Relaxed structures: Sn5S3Se7

Sheets with different numbers of layers were taken from layered Sn5S3Se7, stacked as in the bulk. Each sheet stands free in vacuum, and its atoms and in-plane lattice relaxed.

Sn5S3Se7 (Cm), relaxed in PBE+D3(BJ) (VASP):
{"group": "Cm", "cell": {"a": 23.027, "b": 3.793, "c": 8.855, "beta": 106.35}, "sites": [["S", "2a", 0.1163, 0, 0.0111], ["S", "2a", 0.2139, 0.5, 0.8139], ["S", "2a", 0.3863, 0.5, 0.9897], ["Se", "2a", 0.0227, 0.5, 0.2282], ["Se", "2a", 0.0789, 0, 0.5727], ["Se", "2a", 0.1801, 0.5, 0.3706], ["Se", "2a", 0.2812, 0, 0.1709], ["Se", "2a", 0.319, 0, 0.6332], ["Se", "2a", 0.4209, 0.5, 0.4298], ["Se", "2a", 0.479, 0, 0.7751], ["Sn", "2a", 0.0009, 0, 0.0013], ["Sn", "2a", 0.1005, 0.5, 0.802], ["Sn", "2a", 0.1989, 0, 0.6012], ["Sn", "2a", 0.3003, 0.5, 0.4014], ["Sn", "2a", 0.401, 0, 0.199]]}

A sheet of Sn5S3Se7 (Cm), 1 layer, relaxed in PBE+D3(BJ) (VASP):
15
Lattice="16.4132 -0.0065 0 -0.4357 3.763 0 0 0 16.242" pbc="T T F"
Se 11.67 3.258 6.357
Se 8.579 0.993 6.462
Se 15.212 1.761 6.469
Se 5.105 2.498 6.61
S 2.174 0.252 6.802
Sn 12.969 1.501 7.979
Sn 9.539 3.011 8.016
Sn 15.96 3.754 8.15
Sn 6.48 0.75 8.178
Sn 2.983 2.252 8.274
S 10.859 1.257 9.443
S 13.741 3.498 9.474
Se 7.447 2.769 9.733
Se 0.757 1.994 9.821
Se 4.344 0.503 9.862

A sheet of Sn5S3Se7 (Cm), 2 layers, relaxed in PBE+D3(BJ) (VASP):
30
Lattice="16.451 -0.0051 0 -0.4363 3.7689 0 0 0 22.2136" pbc="T T F"
Se 11.703 3.265 6.422
Se 8.644 1.001 6.497
Se 15.213 1.761 6.457
Se 5.169 2.508 6.566
S 2.181 0.252 6.715
Sn 13.004 1.505 8.039
Sn 9.575 3.018 8.079
Sn 16.008 3.763 8.097
Sn 6.522 0.755 8.163
Sn 3.008 2.258 8.167
S 10.895 1.261 9.509
S 13.811 3.509 9.499
Se 0.792 2.001 9.74
Se 7.462 2.774 9.749
Se 4.348 0.503 9.778
Se 2.162 0.25 12.417
Se 15.077 1.745 12.436
Se 5.244 2.517 12.506
Se 11.587 3.251 12.519
S 8.627 0.999 12.74
Sn 16.011 3.763 14.019
Sn 12.95 1.499 14.098
Sn 3.009 2.258 14.051
Sn 6.458 0.748 14.157
Sn 9.466 3.006 14.18
S 4.241 0.491 15.52
S 0.87 2.01 15.464
Se 13.894 3.518 15.682
Se 10.817 1.252 15.774
Se 7.269 2.751 15.792
